Relaxed structures: CaRuGa2

In CaRuGa2, every Ga atom was replaced by Al, Si or Zn. Each began in the structure of CaRuGa2, and the atoms and the lattice relaxed within its symmetry.

CaRuGa2 (P4/mmm), relaxed in PBEsol (our DFT code):
{"group": "P4/mmm", "cell": {"a": 3.136, "c": 7.063}, "sites": [["Ca", "1a", 0, 0, 0], ["Ga", "2h", 0.5, 0.5, 0.307], ["Ru", "1b", 0, 0, 0.5]]}

CaRuGa2 (P4/mmm), relaxed in optB88-vdW (VASP):
{"group": "P4/mmm", "cell": {"a": 3.188, "c": 7.059}, "sites": [["Ca", "1a", 0, 0, 0], ["Ga", "2h", 0.5, 0.5, 0.3052], ["Ru", "1b", 0, 0, 0.5]]}

CaRuGa2 (P4/mmm), relaxed in SOGGA11 (VASP):
{"group": "P4/mmm", "cell": {"a": 3.222, "c": 7.25}, "sites": [["Ca", "1a", 0, 0, 0], ["Ga", "2h", 0.5, 0.5, 0.3117], ["Ru", "1b", 0, 0, 0.5]]}

CaRuGa2 (P4/mmm), relaxed in SCAN (VASP):
{"group": "P4/mmm", "cell": {"a": 3.151, "c": 7.041}, "sites": [["Ca", "1a", 0, 0, 0], ["Ga", "2h", 0.5, 0.5, 0.3093], ["Ru", "1b", 0, 0, 0.5]]}

CaRuGa2 (P4/mmm), relaxed in HSE06 (our DFT code):
{"group": "P4/mmm", "cell": {"a": 3.156, "c": 7.172}, "sites": [["Ca", "1a", 0, 0, 0], ["Ga", "2h", 0.5, 0.5, 0.3117], ["Ru", "1b", 0, 0, 0.5]]}

CaRuGa2 (P4/mmm), relaxed in HSE12+SOC (our DFT code):
{"group": "P4/mmm", "cell": {"a": 3.151, "c": 7.168}, "sites": [["Ca", "1a", 0, 0, 0], ["Ga", "2h", 0.5, 0.5, 0.3124], ["Ru", "1b", 0, 0, 0.5]]}

CaRuGa2 (P4/mmm), relaxed in WC (SIESTA):
{"group": "P4/mmm", "cell": {"a": 3.154, "c": 7.049}, "sites": [["Ca", "1a", 0, 0, 0], ["Ga", "2h", 0.5, 0.5, 0.3047], ["Ru", "1b", 0, 0, 0.5]]}

CaRuAl2 (P4/mmm), relaxed in PBEsol (our DFT code):
{"group": "P4/mmm", "cell": {"a": 3.099, "c": 7.425}, "sites": [["Al", "2h", 0.5, 0.5, 0.3177], ["Ca", "1a", 0, 0, 0], ["Ru", "1b", 0, 0, 0.5]]}

CaRuAl2 (P4/mmm), relaxed in optB88-vdW (VASP):
{"group": "P4/mmm", "cell": {"a": 3.131, "c": 7.435}, "sites": [["Al", "2h", 0.5, 0.5, 0.3167], ["Ca", "1a", 0, 0, 0], ["Ru", "1b", 0, 0, 0.5]]}

CaRuAl2 (P4/mmm), relaxed in SOGGA11 (VASP):
{"group": "P4/mmm", "cell": {"a": 3.156, "c": 7.662}, "sites": [["Al", "2h", 0.5, 0.5, 0.3239], ["Ca", "1a", 0, 0, 0], ["Ru", "1b", 0, 0, 0.5]]}

CaRuAl2 (P4/mmm), relaxed in SCAN (VASP):
{"group": "P4/mmm", "cell": {"a": 3.1, "c": 7.465}, "sites": [["Al", "2h", 0.5, 0.5, 0.3203], ["Ca", "1a", 0, 0, 0], ["Ru", "1b", 0, 0, 0.5]]}

CaRuAl2 (P4/mmm), relaxed in HSE06 (our DFT code):
{"group": "P4/mmm", "cell": {"a": 3.112, "c": 7.465}, "sites": [["Al", "2h", 0.5, 0.5, 0.3208], ["Ca", "1a", 0, 0, 0], ["Ru", "1b", 0, 0, 0.5]]}

CaRuAl2 (P4/mmm), relaxed in HSE12+SOC (our DFT code):
{"group": "P4/mmm", "cell": {"a": 3.109, "c": 7.457}, "sites": [["Al", "2h", 0.5, 0.5, 0.3212], ["Ca", "1a", 0, 0, 0], ["Ru", "1b", 0, 0, 0.5]]}

CaRuAl2 (P4/mmm), relaxed in WC (SIESTA):
{"group": "P4/mmm", "cell": {"a": 3.116, "c": 7.4}, "sites": [["Al", "2h", 0.5, 0.5, 0.3152], ["Ca", "1a", 0, 0, 0], ["Ru", "1b", 0, 0, 0.5]]}

CaRuSi2 (P4/mmm), relaxed in PBEsol (our DFT code):
{"group": "P4/mmm", "cell": {"a": 2.976, "c": 7.221}, "sites": [["Ca", "1a", 0, 0, 0], ["Ru", "1b", 0, 0, 0.5], ["Si", "2h", 0.5, 0.5, 0.3043]]}

CaRuSi2 (P4/mmm), relaxed in optB88-vdW (VASP):
{"group": "P4/mmm", "cell": {"a": 3.046, "c": 7.165}, "sites": [["Ca", "1a", 0, 0, 0], ["Ru", "1b", 0, 0, 0.5], ["Si", "2h", 0.5, 0.5, 0.3039]]}

CaRuSi2 (P4/mmm), relaxed in SOGGA11 (VASP):
{"group": "P4/mmm", "cell": {"a": 3.089, "c": 7.216}, "sites": [["Ca", "1a", 0, 0, 0], ["Ru", "1b", 0, 0, 0.5], ["Si", "2h", 0.5, 0.5, 0.3113]]}

CaRuSi2 (P4/mmm), relaxed in SCAN (VASP):
{"group": "P4/mmm", "cell": {"a": 2.969, "c": 7.264}, "sites": [["Ca", "1a", 0, 0, 0], ["Ru", "1b", 0, 0, 0.5], ["Si", "2h", 0.5, 0.5, 0.3061]]}

CaRuSi2 (P4/mmm), relaxed in HSE06 (our DFT code):
{"group": "P4/mmm", "cell": {"a": 2.955, "c": 7.372}, "sites": [["Ca", "1a", 0, 0, 0], ["Ru", "1b", 0, 0, 0.5], ["Si", "2h", 0.5, 0.5, 0.306]]}

CaRuSi2 (P4/mmm), relaxed in HSE12+SOC (our DFT code):
{"group": "P4/mmm", "cell": {"a": 2.947, "c": 7.373}, "sites": [["Ca", "1a", 0, 0, 0], ["Ru", "1b", 0, 0, 0.5], ["Si", "2h", 0.5, 0.5, 0.3061]]}

CaRuSi2 (P4/mmm), relaxed in WC (SIESTA):
{"group": "P4/mmm", "cell": {"a": 3.011, "c": 7.168}, "sites": [["Ca", "1a", 0, 0, 0], ["Ru", "1b", 0, 0, 0.5], ["Si", "2h", 0.5, 0.5, 0.3036]]}

CaRuZn2 (P4/mmm), relaxed in PBEsol (our DFT code):
{"group": "P4/mmm", "cell": {"a": 3.295, "c": 6.207}, "sites": [["Ca", "1a", 0, 0, 0], ["Ru", "1b", 0, 0, 0.5], ["Zn", "2h", 0.5, 0.5, 0.3039]]}

CaRuZn2 (P4/mmm), relaxed in optB88-vdW (VASP):
{"group": "P4/mmm", "cell": {"a": 3.362, "c": 6.174}, "sites": [["Ca", "1a", 0, 0, 0], ["Ru", "1b", 0, 0, 0.5], ["Zn", "2h", 0.5, 0.5, 0.3004]]}

CaRuZn2 (P4/mmm), relaxed in SOGGA11 (VASP):
{"group": "P4/mmm", "cell": {"a": 3.391, "c": 6.505}, "sites": [["Ca", "1a", 0, 0, 0], ["Ru", "1b", 0, 0, 0.5], ["Zn", "2h", 0.5, 0.5, 0.3085]]}

CaRuZn2 (P4/mmm), relaxed in SCAN (VASP):
{"group": "P4/mmm", "cell": {"a": 3.306, "c": 6.241}, "sites": [["Ca", "1a", 0, 0, 0], ["Ru", "1b", 0, 0, 0.5], ["Zn", "2h", 0.5, 0.5, 0.3076]]}

CaRuZn2 (P4/mmm), relaxed in HSE06 (our DFT code):
{"group": "P4/mmm", "cell": {"a": 3.355, "c": 6.206}, "sites": [["Ca", "1a", 0, 0, 0], ["Ru", "1b", 0, 0, 0.5], ["Zn", "2h", 0.5, 0.5, 0.3054]]}

CaRuZn2 (P4/mmm), relaxed in HSE12+SOC (our DFT code):
{"group": "P4/mmm", "cell": {"a": 3.358, "c": 6.176}, "sites": [["Ca", "1a", 0, 0, 0], ["Ru", "1b", 0, 0, 0.5], ["Zn", "2h", 0.5, 0.5, 0.3051]]}

CaRuZn2 (P4/mmm), relaxed in WC (SIESTA):
{"group": "P4/mmm", "cell": {"a": 3.296, "c": 6.214}, "sites": [["Ca", "1a", 0, 0, 0], ["Ru", "1b", 0, 0, 0.5], ["Zn", "2h", 0.5, 0.5, 0.3027]]}

CaRuAl2 (P4/mmm), held on the lattice of CaRuGa2, relaxed in r2SCAN (our DFT code):
{"group": "P4/mmm", "cell": {"a": 3.161, "c": 7.094}, "sites": [["Al", "2h", 0.5, 0.5, 0.3147], ["Ca", "1a", 0, 0, 0], ["Ru", "1b", 0, 0, 0.5]]}

CaRuAl2 (P4/mmm), held on the lattice of CaRuGa2, relaxed in PBEsol (our DFT code):
{"group": "P4/mmm", "cell": {"a": 3.136, "c": 7.063}, "sites": [["Al", "2h", 0.5, 0.5, 0.313], ["Ca", "1a", 0, 0, 0], ["Ru", "1b", 0, 0, 0.5]]}

CaRuAl2 (P4/mmm), held on the lattice of CaRuGa2, relaxed in optB88-vdW (VASP):
{"group": "P4/mmm", "cell": {"a": 3.188, "c": 7.059}, "sites": [["Al", "2h", 0.5, 0.5, 0.3123], ["Ca", "1a", 0, 0, 0], ["Ru", "1b", 0, 0, 0.5]]}

CaRuAl2 (P4/mmm), held on the lattice of CaRuGa2, relaxed in SOGGA11 (VASP):
{"group": "P4/mmm", "cell": {"a": 3.222, "c": 7.251}, "sites": [["Al", "2h", 0.5, 0.5, 0.3188], ["Ca", "1a", 0, 0, 0], ["Ru", "1b", 0, 0, 0.5]]}

CaRuAl2 (P4/mmm), held on the lattice of CaRuGa2, relaxed in SCAN (VASP):
{"group": "P4/mmm", "cell": {"a": 3.151, "c": 7.042}, "sites": [["Al", "2h", 0.5, 0.5, 0.3146], ["Ca", "1a", 0, 0, 0], ["Ru", "1b", 0, 0, 0.5]]}

CaRuAl2 (P4/mmm), held on the lattice of CaRuGa2, relaxed in HSE06 (our DFT code):
{"group": "P4/mmm", "cell": {"a": 3.157, "c": 7.169}, "sites": [["Al", "2h", 0.5, 0.5, 0.3169], ["Ca", "1a", 0, 0, 0], ["Ru", "1b", 0, 0, 0.5]]}

CaRuAl2 (P4/mmm), held on the lattice of CaRuGa2, relaxed in HSE12+SOC (our DFT code):
{"group": "P4/mmm", "cell": {"a": 3.152, "c": 7.165}, "sites": [["Al", "2h", 0.5, 0.5, 0.3173], ["Ca", "1a", 0, 0, 0], ["Ru", "1b", 0, 0, 0.5]]}

CaRuAl2 (P4/mmm), held on the lattice of CaRuGa2, relaxed in WC (SIESTA):
{"group": "P4/mmm", "cell": {"a": 3.154, "c": 7.047}, "sites": [["Al", "2h", 0.5, 0.5, 0.3107], ["Ca", "1a", 0, 0, 0], ["Ru", "1b", 0, 0, 0.5]]}
